Crystal record: HfThSi2O8 (I-4m2)

HfThSi2O8 was built from ThSiO4 (I41/amd) by replacing 50% of the Th by Hf in an ordered pattern.

We optimised the atoms and lattice with plane-wave r2SCAN in our DFT code, keeping the symmetry. We then ran the hybrid HSE03 (our DFT code) on the result. For comparison we relaxed it with PBEsol (VASP) and the machine-learned potential MACE-MPA-0.

Computing times, on virtual CPUs of a shared Intel Xeon (Granite Rapids) server
Method | k-points | One run
r2SCAN (our DFT code) | 5×5×5 | 82 s on 1 CPU
r2SCAN (VASP) | 5×5×5 | not given
PBEsol (VASP) | 5×5×5 | not given
LAK (VASP) | 5×5×5 | not given
HSE03 (our DFT code) | 3×3×3 | 49 s on 2 CPUs
MACE-MPA-0 | n/a | under 1 s on 1 CPU
One run is the wall time to compute the 12-atom cell from scratch, at fixed geometry with those k-points, plus any analysis of its bands, orbitals and charges, which differs between methods.

Spin-orbit coupling is left out of the properties listed below, though the crystal holds Th.

Property | r2SCAN | HSE03 | PBEsol | MACE-MPA-0
Band gap (eV) | 5.22 | 6.20 | 4.69 | n/a
Formation energy (eV/atom) | −3.473 | n/a | −3.325 | −3.395
Volume per atom (Å³) | 12.12 | n/a | 12.02 | 12.38
Mean static permittivity | n/a | n/a | 13.2 | n/a
Bulk modulus (GPa) | n/a | n/a | 197 | 173
Harmonic-mean electron mass (m_e) | 1.875 | n/a | 1.703 | n/a

In r2SCAN the gap is indirect; the valence edge is mainly O p; the conduction edge is mainly Hf d.

At 0 K, r2SCAN finds no imaginary vibration at the zone centre.

data_HfThSi2O8
_symmetry_space_group_name_H-M 'I-4m2'
_symmetry_Int_Tables_number 119
_cell_length_a 6.889
_cell_length_b 6.889
_cell_length_c 6.127
_cell_angle_alpha 90
_cell_angle_beta 90
_cell_angle_gamma 90
loop_
_atom_site_label
_atom_site_fract_x
_atom_site_fract_y
_atom_site_fract_z
O1 0.1715 0 0.182
O2 0 0.3107 0.4133
Si1 0 0 0
Si2 0 0.5 0.25
Hf1 0 0 0.5
Th1 0.5 0 0.25

Th has 8 O at 2.30 to 2.44 Å; Hf has 8 O at 2.21 to 2.28 Å; Si has 4 O at 1.62 to 1.64 Å.